Crystal record: ScGaAl (Pmma)

The starting structure is a calculated one from the Alexandria database (agm002046353).

How was it computed?
Structure relaxed by r2SCAN in our DFT code. Relaxed separately: the hybrid HSE06 (our DFT code), PBEsol (our DFT code) and the machine-learned potential PET-MAD-S 1.6.

Computing times, on virtual CPUs of a shared AMD EPYC server
Method | k-points | One run
r2SCAN (our DFT code) | 8×11×5 | 44 s on 1 CPU
r2SCAN (VASP) | 8×11×5 | not given
PBEsol (our DFT code) | 8×11×5 | 34 s on 1 CPU
v2-sregTM (VASP) | 8×11×5 | not given
r2SCAN+SOC (our DFT code) | 8×11×5 | 91 s on 1 CPU
HISS (our DFT code) | 7×9×4 | 71 s on 2 CPUs
HSE06 (our DFT code) | 7×9×4 | 67 s on 2 CPUs
PET-MAD-S 1.6 | n/a | under 1 s on 1 CPU
One run is the wall time to compute the 6-atom cell from scratch, at fixed geometry with those k-points, plus any analysis of its bands, orbitals and charges, which differs between methods.

HSE06 tends to make a metal's bands too wide and its moments too large, so a GGA is often nearer to measurement. The density of states is a broadened average over interpolated bands, and can be 20% or more from the value at the Fermi level itself.

Where are the atoms?
The crystal is orthorhombic (Pmma). Its primitive cell in POSCAR format:
ScGaAl
1.0
4.3725 0 0
0 3.2267 0
0 0 7.5716
Al Sc Ga
2 2 2
Direct
0.75 0.5 0.5842
0.25 0.5 0.4158
0.75 0 0.2474
0.25 0 0.7526
0.75 0.5 0.9163
0.25 0.5 0.0837

What does the calculation predict?
Property | r2SCAN | HSE06 | PBEsol | PET-MAD-S 1.6
Formation energy (eV/atom) | −0.574 | −0.572 | −0.551 | −0.546
Volume per atom (Å³) | 17.80 | 17.93 | 17.47 | 17.63
Bulk modulus (GPa) | n/a | n/a | 90 | 83
Density of states at E_F (states/eV per atom) | 0.36 | 0.31 | 0.38 | n/a
Shear modulus (GPa) | n/a | n/a | 65 | 59
Debye temperature from elasticity (K) | n/a | n/a | 482 | 460
Highest phonon at Γ (cm⁻¹) | n/a | 421 | 413 | 419

It has no band gap in r2SCAN. It has none in HISS or HSE06 either.

What is known of its stability?
At 0 K, PBEsol finds no imaginary vibration at the zone centre, though PET-MAD-S 1.6 finds it unstable, with imaginary vibration in a supercell of 48 atoms (down to 73i cm⁻¹).